Relaxed structures: La3Pd6Zn2Al

Films of La3Pd6Zn2Al with (10-10) faces were cut to different thicknesses. Each has the bulk's composition, and bare surfaces. Indices refer to the conventional cell of the ordered crystal (P-3m1). The in-plane lattice was held at the bulk's, and all atoms relaxed.

La3Pd6Zn2Al (P-3m1), relaxed in PBEsol:
{"group": "P-3m1", "cell": {"a": 5.657, "c": 8.633}, "sites": [["Al", "1b", 0, 0, 0.5], ["La", "1a", 0, 0, 0], ["La", "2d", "1/3", "2/3", 0.3738], ["Pd", "6i", 0.1723, 0.3446, 0.7206], ["Zn", "2d", "1/3", "2/3", 0.9738]]}

The (10-10) surface of La3Pd6Zn2Al (P-3m1), 4.9 Å film, relaxed in r2SCAN:
12
Lattice="5.7258 0 0 0 8.7502 0 0 0 16.376" pbc="T T F"
Pd 2.863 2.492 6.595
La 0 2.917 6.865
Pd 1.409 5.962 6.962
Pd 4.317 5.962 6.962
Zn 0 8.076 7.029
La 2.863 0 8.188
Al 2.863 4.375 8.188
Zn 0 0.674 9.347
Pd 1.409 2.788 9.414
Pd 4.317 2.788 9.414
La 0 5.833 9.511
Pd 2.863 6.258 9.781

The (10-10) surface of La3Pd6Zn2Al (P-3m1), 4.9 Å film, relaxed in PBEsol:
12
Lattice="5.6568 0 0 0 8.6329 0 0 0 16.376" pbc="T T F"
Pd 2.828 2.427 6.61
La 0 2.877 6.891
Pd 1.392 5.897 6.969
Pd 4.265 5.897 6.969
Zn 0 8.012 7.015
La 2.828 0 8.188
Al 2.828 4.316 8.188
Zn 0 0.621 9.361
Pd 1.392 2.736 9.407
Pd 4.265 2.736 9.407
La 0 5.756 9.485
Pd 2.828 6.206 9.766

The (10-10) surface of La3Pd6Zn2Al (P-3m1), 9.8 Å film, relaxed in r2SCAN:
24
Lattice="5.7258 0 0 0 8.7502 0 0 0 21.2749" pbc="T T F"
La 0 3.385 6.48
Pd 2.863 2.319 6.618
Zn 0 8.459 7.019
Pd 1.378 6.218 7.289
Pd 4.347 6.218 7.289
Al 2.863 4.347 8.064
La 2.863 8.661 8.297
Pd 1.351 2.514 8.972
Pd 4.375 2.514 8.972
Zn 0 0.397 9.816
La 0 5.575 9.781
Pd 2.863 6.177 9.884
Pd 0 2.574 11.391
La 2.863 3.176 11.494
Zn 2.863 8.353 11.459
Pd 1.512 6.236 12.303
Pd 4.213 6.236 12.303
La 0 0.089 12.977
Al 0 4.403 13.211
Pd 1.484 2.532 13.986
Pd 4.241 2.532 13.986
Zn 2.863 0.291 14.256
Pd 0 6.432 14.657
La 2.863 5.365 14.795

The (10-10) surface of La3Pd6Zn2Al (P-3m1), 9.8 Å film, relaxed in PBEsol:
24
Lattice="5.6568 0 0 0 8.6329 0 0 0 21.2749" pbc="T T F"
La 0 3.442 6.514
Pd 2.828 2.302 6.625
Zn 0 8.509 7.067
Pd 1.35 6.204 7.381
Pd 4.307 6.204 7.381
Al 2.828 4.306 8.103
La 2.828 8.553 8.304
Pd 1.331 2.428 8.948
Pd 4.326 2.428 8.948
Zn 0 0.306 9.849
La 0 5.451 9.841
Pd 2.828 6.122 9.926
Pd 0 2.511 11.349
La 2.828 3.182 11.434
Zn 2.828 8.327 11.426
Pd 1.498 6.205 12.327
Pd 4.159 6.205 12.327
La 0 0.08 12.971
Al 0 4.327 13.172
Pd 1.478 2.429 13.894
Pd 4.178 2.429 13.894
Zn 2.828 0.124 14.208
Pd 0 6.331 14.65
La 2.828 5.191 14.761

The (10-10) surface of La3Pd6Zn2Al (P-3m1), 14.7 Å film, relaxed in r2SCAN:
36
Lattice="5.7258 0 0 0 8.7502 0 0 0 26.1738" pbc="T T F"
Pd 2.863 1.303 6.383
Zn 0 6.098 7.001
La 0 1.209 7.109
Pd 1.459 3.955 7.055
Pd 4.267 3.955 7.055
La 2.863 7.441 8.207
Al 2.863 2.43 8.519
La 0 4.228 9.533
Pd 2.863 4.847 9.458
Pd 1.396 0.926 9.902
Pd 4.33 0.926 9.902
Zn 0 7.503 9.91
Zn 2.863 8.136 11.464
Pd 1.431 5.988 11.6
Pd 4.295 5.988 11.6
Pd 0 2.331 11.842
La 2.863 2.812 11.922
La 0 0 13.087
Al 0 4.375 13.087
La 2.863 5.938 14.251
Pd 0 6.419 14.332
Pd 1.431 2.762 14.574
Pd 4.295 2.762 14.574
Zn 2.863 0.614 14.71
Zn 0 1.248 16.263
Pd 1.396 7.824 16.272
Pd 4.33 7.824 16.272
La 0 4.522 16.641
Pd 2.863 3.903 16.716
Al 2.863 6.32 17.655
La 2.863 1.309 17.967
Pd 1.459 4.795 19.119
Pd 4.267 4.795 19.119
La 0 7.541 19.065
Zn 0 2.652 19.173
Pd 2.863 7.448 19.791

The (10-10) surface of La3Pd6Zn2Al (P-3m1), 14.7 Å film, relaxed in PBEsol:
36
Lattice="5.6568 0 0 0 8.6329 0 0 0 26.1738" pbc="T T F"
Pd 2.828 1.379 6.428
Pd 1.434 3.977 7.109
Pd 4.223 3.977 7.109
La 0 1.263 7.151
Zn 0 6.13 7.169
La 2.828 7.419 8.228
Al 2.828 2.473 8.57
Pd 2.828 4.882 9.484
La 0 4.181 9.582
Pd 1.377 0.948 9.917
Pd 4.279 0.948 9.917
Zn 0 7.4 9.896
Zn 2.828 8.074 11.504
Pd 1.414 5.929 11.637
Pd 4.243 5.929 11.637
Pd 0 2.29 11.862
La 2.828 2.818 11.911
La 0 0 13.087
Al 0 4.316 13.087
La 2.828 5.815 14.263
Pd 0 6.343 14.312
Pd 1.414 2.704 14.537
Pd 4.243 2.704 14.537
Zn 2.828 0.559 14.67
Zn 0 1.233 16.277
Pd 1.377 7.684 16.257
Pd 4.279 7.684 16.257
La 0 4.452 16.592
Pd 2.828 3.751 16.69
Al 2.828 6.16 17.604
La 2.828 1.214 17.946
Zn 0 2.503 19.005
La 0 7.37 19.023
Pd 1.434 4.656 19.065
Pd 4.223 4.656 19.065
Pd 2.828 7.254 19.746
